Relaxed structures: Ge6Si3C

In Ge6Si3C, one C atom in 5 was replaced by B, N or Sn. All runs used one cell of 50 atoms, in which the atoms and the lattice relaxed.

Ge6Si3C (I-4m2), relaxed in HSE06:
{"group": "I-4m2", "cell": {"a": 3.804, "c": 27.083}, "sites": [["C", "2a", 0, 0, 0], ["Ge", "4e", 0, 0, 0.407], ["Ge", "4f", 0, 0.5, 0.1472], ["Ge", "4f", 0, 0.5, 0.5387], ["Si", "2d", 0, 0.5, 0.75], ["Si", "4e", 0, 0, 0.1995]]}

B substituting for C in Ge6Si3C (I-4m2), 1 in 5, relaxed in r2SCAN:
{"group": "I-4", "cell": {"a": 8.506, "c": 27.195}, "sites": [["B", "2a", 0, 0, 0], ["C", "8g", 0.0966, 0.2984, 0.5002], ["Ge", "4e", 0, 0, 0.4065], ["Ge", "4f", 0, 0.5, 0.0392], ["Ge", "4f", 0, 0.5, 0.6482], ["Ge", "8g", 0.0973, 0.3021, 0.9065], ["Ge", "8g", 0.0983, 0.7997, 0.3523], ["Ge", "8g", 0.0999, 0.8009, 0.1465], ["Ge", "8g", 0.1009, 0.8001, 0.5389], ["Ge", "8g", 0.1029, 0.794, 0.9615], ["Ge", "8g", 0.1031, 0.2997, 0.0935], ["Si", "2c", 0, 0.5, 0.25], ["Si", "4e", 0, 0, 0.1993], ["Si", "8g", 0.1003, 0.8003, 0.7501], ["Si", "8g", 0.1003, 0.2993, 0.6998], ["Si", "8g", 0.1019, 0.3005, 0.3005]]}

B substituting for C in Ge6Si3C (I-4m2), 1 in 5, relaxed in PBEsol:
{"group": "I-4", "cell": {"a": 8.487, "c": 27.189}, "sites": [["B", "2a", 0, 0, 0], ["C", "8g", 0.0965, 0.2983, 0.5], ["Ge", "4e", 0, 0, 0.4067], ["Ge", "4f", 0, 0.5, 0.0388], ["Ge", "4f", 0, 0.5, 0.6482], ["Ge", "8g", 0.0969, 0.3023, 0.9068], ["Ge", "8g", 0.0981, 0.7995, 0.3523], ["Ge", "8g", 0.0999, 0.8011, 0.1463], ["Ge", "8g", 0.101, 0.8001, 0.5384], ["Ge", "8g", 0.1031, 0.7936, 0.9622], ["Ge", "8g", 0.1034, 0.2994, 0.0932], ["Si", "2c", 0, 0.5, 0.25], ["Si", "4e", 0, 0, 0.1992], ["Si", "8g", 0.1003, 0.2991, 0.6999], ["Si", "8g", 0.1004, 0.8004, 0.7501], ["Si", "8g", 0.1023, 0.3008, 0.3005]]}

B substituting for C in Ge6Si3C (I-4m2), 1 in 5, relaxed in HSE06:
{"group": "I-4", "cell": {"a": 8.5, "c": 27.237}, "sites": [["B", "2a", 0, 0, 0], ["C", "8g", 0.0961, 0.2983, 0.5001], ["Ge", "4e", 0, 0, 0.4066], ["Ge", "4f", 0, 0.5, 0.0389], ["Ge", "4f", 0, 0.5, 0.6483], ["Ge", "8g", 0.0972, 0.3022, 0.9066], ["Ge", "8g", 0.0982, 0.7996, 0.3522], ["Ge", "8g", 0.0998, 0.801, 0.1465], ["Ge", "8g", 0.1012, 0.8002, 0.5385], ["Ge", "8g", 0.1032, 0.2997, 0.0934], ["Ge", "8g", 0.1032, 0.7933, 0.9618], ["Si", "2c", 0, 0.5, 0.25], ["Si", "4e", 0, 0, 0.1994], ["Si", "8g", 0.1003, 0.8003, 0.7501], ["Si", "8g", 0.1004, 0.2992, 0.7], ["Si", "8g", 0.1021, 0.3006, 0.3004]]}

N substituting for C in Ge6Si3C (I-4m2), 1 in 5, relaxed in r2SCAN:
{"group": "I-4", "cell": {"a": 8.544, "c": 26.91}, "sites": [["C", "8g", 0.0967, 0.2992, 0.4999], ["Ge", "4e", 0, 0, 0.4068], ["Ge", "4f", 0, 0.5, 0.0387], ["Ge", "4f", 0, 0.5, 0.6465], ["Ge", "8g", 0.0993, 0.8014, 0.1469], ["Ge", "8g", 0.0997, 0.2991, 0.0924], ["Ge", "8g", 0.1002, 0.2992, 0.9076], ["Ge", "8g", 0.1004, 0.7995, 0.3531], ["Ge", "8g", 0.1013, 0.8017, 0.5388], ["Ge", "8g", 0.1032, 0.7932, 0.9621], ["N", "2a", 0, 0, 0], ["Si", "2c", 0, 0.5, 0.25], ["Si", "4e", 0, 0, 0.1998], ["Si", "8g", 0.1002, 0.3004, 0.6992], ["Si", "8g", 0.1002, 0.7997, 0.7497], ["Si", "8g", 0.1005, 0.3006, 0.3009]]}

N substituting for C in Ge6Si3C (I-4m2), 1 in 5, relaxed in PBEsol:
{"group": "I-4", "cell": {"a": 8.531, "c": 26.878}, "sites": [["C", "8g", 0.096, 0.2991, 0.4999], ["Ge", "4e", 0, 0, 0.4071], ["Ge", "4f", 0, 0.5, 0.0381], ["Ge", "4f", 0, 0.5, 0.6462], ["Ge", "8g", 0.0992, 0.8016, 0.1467], ["Ge", "8g", 0.0997, 0.2988, 0.0921], ["Ge", "8g", 0.1002, 0.2991, 0.908], ["Ge", "8g", 0.1006, 0.7993, 0.3532], ["Ge", "8g", 0.1015, 0.8019, 0.5381], ["Ge", "8g", 0.103, 0.7934, 0.963], ["N", "2a", 0, 0, 0], ["Si", "2c", 0, 0.5, 0.25], ["Si", "4e", 0, 0, 0.1999], ["Si", "8g", 0.1002, 0.7995, 0.7497], ["Si", "8g", 0.1002, 0.3005, 0.6992], ["Si", "8g", 0.1005, 0.3007, 0.3009]]}

N substituting for C in Ge6Si3C (I-4m2), 1 in 5, relaxed in HSE06:
{"group": "I-4", "cell": {"a": 8.538, "c": 26.936}, "sites": [["C", "8g", 0.0965, 0.2992, 0.4998], ["Ge", "4e", 0, 0, 0.4069], ["Ge", "4f", 0, 0.5, 0.0385], ["Ge", "4f", 0, 0.5, 0.6465], ["Ge", "8g", 0.0993, 0.8015, 0.1469], ["Ge", "8g", 0.0997, 0.2989, 0.0923], ["Ge", "8g", 0.1002, 0.2991, 0.9078], ["Ge", "8g", 0.1005, 0.7995, 0.353], ["Ge", "8g", 0.1014, 0.8018, 0.5385], ["Ge", "8g", 0.103, 0.7934, 0.9626], ["N", "2a", 0, 0, 0], ["Si", "2c", 0, 0.5, 0.25], ["Si", "4e", 0, 0, 0.1999], ["Si", "8g", 0.1002, 0.3004, 0.6993], ["Si", "8g", 0.1002, 0.7996, 0.7497], ["Si", "8g", 0.1004, 0.3007, 0.3008]]}

Sn substituting for C in Ge6Si3C (I-4m2), 1 in 5, relaxed in r2SCAN:
{"group": "I-4", "cell": {"a": 8.606, "c": 27.251}, "sites": [["C", "8g", 0.082, 0.2937, 0.5003], ["Ge", "4e", 0, 0, 0.4056], ["Ge", "4f", 0, 0.5, 0.0391], ["Ge", "4f", 0, 0.5, 0.651], ["Ge", "8g", 0.0943, 0.7997, 0.3505], ["Ge", "8g", 0.0981, 0.8044, 0.1465], ["Ge", "8g", 0.0998, 0.308, 0.905], ["Ge", "8g", 0.1053, 0.3054, 0.095], ["Ge", "8g", 0.1071, 0.8056, 0.5393], ["Ge", "8g", 0.1216, 0.7551, 0.9549], ["Si", "2c", 0, 0.5, 0.25], ["Si", "4e", 0, 0, 0.2001], ["Si", "8g", 0.1006, 0.7999, 0.7498], ["Si", "8g", 0.1024, 0.2985, 0.7007], ["Si", "8g", 0.1054, 0.3016, 0.3002], ["Sn", "2a", 0, 0, 0]]}

Sn substituting for C in Ge6Si3C (I-4m2), 1 in 5, relaxed in PBEsol:
{"group": "I-4", "cell": {"a": 8.591, "c": 27.216}, "sites": [["C", "8g", 0.0801, 0.2935, 0.5001], ["Ge", "4e", 0, 0, 0.4057], ["Ge", "4f", 0, 0.5, 0.0385], ["Ge", "4f", 0, 0.5, 0.651], ["Ge", "8g", 0.0941, 0.7993, 0.3505], ["Ge", "8g", 0.0978, 0.8053, 0.1463], ["Ge", "8g", 0.1003, 0.3085, 0.9053], ["Ge", "8g", 0.1051, 0.3053, 0.0946], ["Ge", "8g", 0.1082, 0.8065, 0.5387], ["Ge", "8g", 0.1224, 0.7528, 0.9552], ["Si", "2c", 0, 0.5, 0.25], ["Si", "4e", 0, 0, 0.2004], ["Si", "8g", 0.1007, 0.7998, 0.7496], ["Si", "8g", 0.1028, 0.2984, 0.7007], ["Si", "8g", 0.1061, 0.3022, 0.3003], ["Sn", "2a", 0, 0, 0]]}

Sn substituting for C in Ge6Si3C (I-4m2), 1 in 5, relaxed in HSE06:
{"group": "I-4", "cell": {"a": 8.601, "c": 27.273}, "sites": [["C", "8g", 0.0813, 0.2938, 0.5002], ["Ge", "4e", 0, 0, 0.4057], ["Ge", "4f", 0, 0.5, 0.0387], ["Ge", "4f", 0, 0.5, 0.651], ["Ge", "8g", 0.0942, 0.7996, 0.3505], ["Ge", "8g", 0.098, 0.8047, 0.1465], ["Ge", "8g", 0.1, 0.3081, 0.9051], ["Ge", "8g", 0.1053, 0.3054, 0.0948], ["Ge", "8g", 0.1075, 0.8059, 0.5389], ["Ge", "8g", 0.1219, 0.7543, 0.9551], ["Si", "2c", 0, 0.5, 0.25], ["Si", "4e", 0, 0, 0.2003], ["Si", "8g", 0.1006, 0.7999, 0.7497], ["Si", "8g", 0.1026, 0.2984, 0.7007], ["Si", "8g", 0.1056, 0.3018, 0.3002], ["Sn", "2a", 0, 0, 0]]}
